Relaxed structures: KHg4Bi3

Biaxial strain was applied to KHg4Bi3 in the (001) plane. Positive strain is tensile. Indices refer to the conventional cell of the ordered crystal (P4/mmm). The atoms and the rest of the lattice relaxed, so that the only stress is the imposed one.

KHg4Bi3 (P4/mmm), -1.5% biaxial strain in the (001) plane, relaxed in r2SCAN (VASP):
{"group": "P4/mmm", "cell": {"a": 5.653, "c": 8.118}, "sites": [["Bi", "1b", 0, 0, 0.5], ["Bi", "2h", 0.5, 0.5, 0.1861], ["Hg", "4i", 0, 0.5, 0.3115], ["K", "1a", 0, 0, 0]]}

KHg4Bi3 (P4/mmm), -1.5% biaxial strain in the (001) plane, relaxed in PBEsol (VASP):
{"group": "P4/mmm", "cell": {"a": 5.578, "c": 8.058}, "sites": [["Bi", "1b", 0, 0, 0.5], ["Bi", "2h", 0.5, 0.5, 0.1874], ["Hg", "4i", 0, 0.5, 0.3133], ["K", "1a", 0, 0, 0]]}

KHg4Bi3 (P4/mmm), -3% biaxial strain in the (001) plane, relaxed in r2SCAN (VASP):
{"group": "P4/mmm", "cell": {"a": 5.567, "c": 8.357}, "sites": [["Bi", "1b", 0, 0, 0.5], ["Bi", "2h", 0.5, 0.5, 0.1813], ["Hg", "4i", 0, 0.5, 0.3148], ["K", "1a", 0, 0, 0]]}

KHg4Bi3 (P4/mmm), -3% biaxial strain in the (001) plane, relaxed in PBEsol (VASP):
{"group": "P4/mmm", "cell": {"a": 5.494, "c": 8.323}, "sites": [["Bi", "1b", 0, 0, 0.5], ["Bi", "2h", 0.5, 0.5, 0.1826], ["Hg", "4i", 0, 0.5, 0.3173], ["K", "1a", 0, 0, 0]]}

KHg4Bi3 (P4/mmm), -4.5% biaxial strain in the (001) plane, relaxed in r2SCAN (VASP):
{"group": "P4/mmm", "cell": {"a": 5.481, "c": 8.65}, "sites": [["Bi", "1b", 0, 0, 0.5], ["Bi", "2h", 0.5, 0.5, 0.1764], ["Hg", "4i", 0, 0.5, 0.3185], ["K", "1a", 0, 0, 0]]}

KHg4Bi3 (P4/mmm), -4.5% biaxial strain in the (001) plane, relaxed in PBEsol (VASP):
{"group": "P4/mmm", "cell": {"a": 5.409, "c": 8.616}, "sites": [["Bi", "1b", 0, 0, 0.5], ["Bi", "2h", 0.5, 0.5, 0.1779], ["Hg", "4i", 0, 0.5, 0.3209], ["K", "1a", 0, 0, 0]]}

KHg4Bi3 (P4/mmm), -4.5% biaxial strain in the (001) plane, other dimensions held, relaxed in r2SCAN (VASP):
{"group": "P4/mmm", "cell": {"a": 5.481, "c": 7.919}, "sites": [["Bi", "1b", 0, 0, 0.5], ["Bi", "2h", 0.5, 0.5, 0.1865], ["Hg", "4i", 0, 0.5, 0.3102], ["K", "1a", 0, 0, 0]]}

KHg4Bi3 (P4/mmm), -4.5% biaxial strain in the (001) plane, other dimensions held, relaxed in PBEsol (VASP):
{"group": "P4/mmm", "cell": {"a": 5.409, "c": 7.858}, "sites": [["Bi", "1b", 0, 0, 0.5], ["Bi", "2h", 0.5, 0.5, 0.1871], ["Hg", "4i", 0, 0.5, 0.3116], ["K", "1a", 0, 0, 0]]}
